Relaxed structures: MgLaNi

In MgLaNi at 2 GPa, every Ni atom was replaced by Fe, Cu, Pd or Pt. Each began in the structure of MgLaNi, and the atoms and the lattice relaxed at 2 GPa within its symmetry.

MgLaNi (C2/m), at 2 GPa, relaxed in r2SCAN (VASP):
{"group": "C2/m", "cell": {"a": 11.941, "b": 4.506, "c": 5.083, "beta": 101.56}, "sites": [["La", "4i", 0.1346, 0, 0.3144], ["Mg", "4i", 0.0926, 0.5, 0.8023], ["Ni", "4i", 0.2128, 0, 0.8577]]}

MgLaNi (C2/m), at 2 GPa, relaxed in PBEsol (VASP):
{"group": "C2/m", "cell": {"a": 11.946, "b": 4.337, "c": 5.108, "beta": 100.93}, "sites": [["La", "4i", 0.1351, 0, 0.309], ["Mg", "4i", 0.0904, 0.5, 0.7924], ["Ni", "4i", 0.221, 0, 0.8571]]}

MgLaNi (C2/m), at 2 GPa, relaxed in BEEF-vdW (VASP):
{"group": "C2/m", "cell": {"a": 12.106, "b": 4.376, "c": 5.271, "beta": 100.56}, "sites": [["La", "4i", 0.1323, 0, 0.3054], ["Mg", "4i", 0.0909, 0.5, 0.7906], ["Ni", "4i", 0.2217, 0, 0.8543]]}

MgLaFe (C2/m), at 2 GPa, relaxed in r2SCAN (VASP):
{"group": "C2/m", "cell": {"a": 13.325, "b": 3.899, "c": 5.403, "beta": 101.35}, "sites": [["Fe", "4i", 0.2312, 0, 0.9256], ["La", "4i", 0.1347, 0, 0.3107], ["Mg", "4i", 0.0831, 0.5, 0.7875]]}

MgLaFe (C2/m), at 2 GPa, relaxed in PBEsol (VASP):
{"group": "C2/m", "cell": {"a": 13.289, "b": 3.855, "c": 5.286, "beta": 102.23}, "sites": [["Fe", "4i", 0.2312, 0, 0.9196], ["La", "4i", 0.1371, 0, 0.3195], ["Mg", "4i", 0.0804, 0.5, 0.7902]]}

MgLaFe (C2/m), at 2 GPa, relaxed in BEEF-vdW (VASP):
{"group": "C2/m", "cell": {"a": 13.405, "b": 3.943, "c": 5.368, "beta": 102.48}, "sites": [["Fe", "4i", 0.2307, 0, 0.9189], ["La", "4i", 0.1344, 0, 0.3183], ["Mg", "4i", 0.0809, 0.5, 0.7895]]}

MgLaCu (C2/m), at 2 GPa, relaxed in r2SCAN (VASP):
{"group": "C2/m", "cell": {"a": 12.196, "b": 4.416, "c": 5.344, "beta": 100.77}, "sites": [["Cu", "4i", 0.2225, 0, 0.8638], ["La", "4i", 0.1266, 0, 0.3064], ["Mg", "4i", 0.0887, 0.5, 0.7919]]}

MgLaCu (C2/m), at 2 GPa, relaxed in PBEsol (VASP):
{"group": "C2/m", "cell": {"a": 12.028, "b": 4.372, "c": 5.282, "beta": 100.8}, "sites": [["Cu", "4i", 0.224, 0, 0.8604], ["La", "4i", 0.1267, 0, 0.3048], ["Mg", "4i", 0.0879, 0.5, 0.7864]]}

MgLaCu (C2/m), at 2 GPa, relaxed in BEEF-vdW (VASP):
{"group": "C2/m", "cell": {"a": 12.248, "b": 4.449, "c": 5.4, "beta": 100.59}, "sites": [["Cu", "4i", 0.2232, 0, 0.8544], ["La", "4i", 0.124, 0, 0.3013], ["Mg", "4i", 0.0885, 0.5, 0.7859]]}

MgLaPd (C2/m), at 2 GPa, relaxed in r2SCAN (VASP):
{"group": "C2/m", "cell": {"a": 11.625, "b": 4.693, "c": 5.439, "beta": 101.45}, "sites": [["La", "4i", 0.1259, 0, 0.3055], ["Mg", "4i", 0.0911, 0.5, 0.7969], ["Pd", "4i", 0.2096, 0, 0.8338]]}

MgLaPd (C2/m), at 2 GPa, relaxed in PBEsol (VASP):
{"group": "C2/m", "cell": {"a": 11.509, "b": 4.617, "c": 5.372, "beta": 101.13}, "sites": [["La", "4i", 0.125, 0, 0.3032], ["Mg", "4i", 0.0899, 0.5, 0.7882], ["Pd", "4i", 0.2148, 0, 0.8334]]}

MgLaPd (C2/m), at 2 GPa, relaxed in BEEF-vdW (VASP):
{"group": "C2/m", "cell": {"a": 11.59, "b": 4.717, "c": 5.518, "beta": 100.88}, "sites": [["La", "4i", 0.1226, 0, 0.3002], ["Mg", "4i", 0.0892, 0.5, 0.7877], ["Pd", "4i", 0.2134, 0, 0.8294]]}

MgLaPt (C2/m), at 2 GPa, relaxed in r2SCAN (VASP):
{"group": "C2/m", "cell": {"a": 11.445, "b": 4.732, "c": 5.479, "beta": 101.17}, "sites": [["La", "4i", 0.129, 0, 0.3056], ["Mg", "4i", 0.0937, 0.5, 0.8114], ["Pt", "4i", 0.2016, 0, 0.8232]]}

MgLaPt (C2/m), at 2 GPa, relaxed in PBEsol (VASP):
{"group": "C2/m", "cell": {"a": 11.496, "b": 4.611, "c": 5.405, "beta": 100.62}, "sites": [["La", "4i", 0.1291, 0, 0.3057], ["Mg", "4i", 0.0908, 0.5, 0.7938], ["Pt", "4i", 0.2127, 0, 0.8276]]}

MgLaPt (C2/m), at 2 GPa, relaxed in BEEF-vdW (VASP):
{"group": "C2/m", "cell": {"a": 11.131, "b": 4.841, "c": 5.581, "beta": 101.69}, "sites": [["La", "4i", 0.1271, 0, 0.3011], ["Mg", "4i", 0.0881, 0.5, 0.801], ["Pt", "4i", 0.2004, 0, 0.8178]]}
